NiVFeO4 (Cc)

The starting structure is that of MgVCrO4 (Imma), with V replaced by Fe, Mg replaced by Ni, and Cr replaced by V.

VASP relaxed the atoms and the lattice in PBE+U, with PBE PAW potentials (O, V_pv, Fe_pv, Ni_pv), a 520 eV cutoff, Gaussian smearing of 0.05 eV, U = 3.25 eV on V d, U = 5.3 eV on Fe d, U = 6.2 eV on Ni d and 5×5×5 k-points along the computed cell's own vectors. r2SCAN was run once at that geometry, with no U, from the same starting spins. The spins are collinear and spin–orbit coupling is left out, so no moment has an orbital part. An atom's moment is the part within a sphere round it, so the atoms' moments needn't add up to the cell's. In a test, such moments on V to Ni lay typically 0.2 to 0.4 μB from measured ordered moments. In a test, a search of spin orders like the one below ended with antiparallel spins for three in four known antiferromagnets, and with parallel ones for seven in eight ferromagnets.

Computing times, on virtual CPUs of a shared server
Method | k-points | Work | Runs | Total CPU time
PBE+U (VASP) | 5×5×5 | 1 cell of 14 atoms, relaxed | 31 | 23 h
r2SCAN (VASP) | 5×5×5 | 1 cell of 14 atoms, fixed geometry | 1 | 2.3 h
A total includes any relaxation, mostly from another method's geometry, and further runs for band edges, spin states, other properties or references, whose cells and meshes can differ.

The relaxed crystal lies within 0.1 Å of the higher symmetry Imma. In a test of crystals so near a higher symmetry, about one in twenty had stopped over 1 meV per atom short of its minimum. The PBE+U formation energy is against the pure elements, each relaxed by the same method but with no U on V, Fe or Ni. It includes the fitted corrections of Wang et al. (2021) that the Materials Project uses: −0.687 eV for each O, −1.700 eV for each V, −2.256 eV for each Fe and −2.541 eV for each Ni. In a test on known compounds, such values lay typically 0.05 eV per atom from measured enthalpies, and over 0.18 in one case of ten. It doesn't show whether the crystal is stable against other compounds.

The crystal is monoclinic (Cc). Its 14-atom cell in extended XYZ format, in Å:
14
Lattice="-3.007 2.9792 4.2885 3.007 -2.9792 4.2885 3.0427 3.0164 -4.2885" pbc="T T T"
O 1.433 4.469 0.08
O 1.647 1.564 4.409
O 1.629 -1.434 4.168
O 1.415 1.471 -0.08
O 0.019 3.11 2.057
O 3.005 2.897 -2.244
O 2.988 -0.101 2.244
O 0.002 0.113 6.52
V 0.009 0.005 -0.005
V 0.027 3.003 0.005
Fe 4.513 -1.472 2.152
Fe 1.524 4.505 2.136
Ni 0.032 1.483 3.22
Ni 3.057 1.502 1.069

Spin moments in μB, in the same order of atoms:
PBE+U: −0.05 0.09 −0.09 0.05 0.03 0.02 −0.02 −0.03 1.85 −1.85 4.27 −4.27 1.81 −1.81
r2SCAN: −0.01 0.14 −0.14 0.01 0.07 0.05 −0.05 −0.07 1.66 −1.65 4.00 −4.01 1.54 −1.54

Net spin moment of the 14-atom cell: PBE+U gives 0.00 μB, r2SCAN gives 0.00 μB
Formation energy: PBE+U gives −1.836 eV/atom
Volume: PBE+U gives 11.11 Å³ per atom

In PBE+U the state given has antiparallel spins that cancel, and a gap at the computed k-points. Its spins started with sizes of 3 μB on V, 5 μB on Fe and 1 μB on Ni. The crystal was first relaxed from a start with parallel spins, and two other patterns of signs were then tried at that geometry. The lower lay 178 meV per atom of Fe, Ni or V below the first state, so it was relaxed in its turn and is the one given. The first had parallel spins, with a net moment of 18.00 μB for this cell. An order that wasn't tried may lie lower. The relaxation kept the symmetry of the atoms and their starting spins. Any distortions of under 0.02 Å were then averaged out. The crystal started in the space group Imma and ended in Cc. That change may belong to this one state at 0 K, and need not be seen in a sample.